Monoclinic Hg2OS from first principles

Hg2OS was modelled from Cd2OS (Cm) by replacing Cd by Hg.

How was it computed?
The geometry is from r2SCAN (our DFT code, 500 eV cutoff) under symmetry constraints. Single-point runs followed with the hybrid r2SCAN0 (VASP). Values from PBEsol (our DFT code) follow a separate relaxation.

Computing times, on virtual CPUs of a shared AMD EPYC server
Method | k-points | One run
r2SCAN (our DFT code) | 9×9×5 | 4.5 min on 1 CPU
PBEsol (our DFT code) | 9×9×5 | 2.1 min on 1 CPU
r2SCAN+D3(BJ)-ATM (our DFT code) | 9×9×5 | 2 min on 1 CPU
r2SCAN0 (VASP) | 5×5×3 | not given
One run is the wall time to compute the 8-atom cell from scratch, at fixed geometry with those k-points, plus any analysis of its bands, orbitals and charges, which differs between methods.

Spin-orbit coupling is left out of the properties listed below, though the crystal holds Hg. The formation energy's elemental references include the S8 molecule. r2SCAN0 is a global hybrid on r2SCAN. r2SCAN0 typically makes a semiconductor's gap 0.7 eV too wide.

Where are the atoms?
data_Hg2OS
_symmetry_space_group_name_H-M 'Cm'
_symmetry_Int_Tables_number 8
_cell_length_a 13.277
_cell_length_b 3.896
_cell_length_c 6.546
_cell_angle_alpha 90
_cell_angle_beta 102.88
_cell_angle_gamma 90
loop_
_atom_site_label
_atom_site_fract_x
_atom_site_fract_y
_atom_site_fract_z
O1 0.1712 0 0.9934
O2 0.917 0 0.2805
S1 0.405 0 0.822
S2 0.6408 0 0.4304
Hg1 0.0188 0 0.0577
Hg2 0.2129 0 0.6663
Hg3 0.4584 0 0.4928
Hg4 0.7542 0 0.1308

What is known of its stability?
At 0 K, r2SCAN finds a vibration that is very soft or unstable.

What does the calculation predict?
Band gap (eV): r2SCAN gives 0.00, r2SCAN0 gives 0.77, PBEsol gives 0.00
Formation energy (eV/atom): r2SCAN gives −0.214, PBEsol gives −0.197
Volume per atom (Å³): r2SCAN gives 20.63, PBEsol gives 20.11
Highest TO phonon at Γ (cm⁻¹): r2SCAN gives 446, PBEsol gives 432

It has no band gap in r2SCAN. The machine-learned potential SevenNet-l3i5 disagrees on the volume per atom, giving 22.53 Å³. Local-orbital PBEsol in the program SIESTA has no result, as it relaxes the crystal to another structure.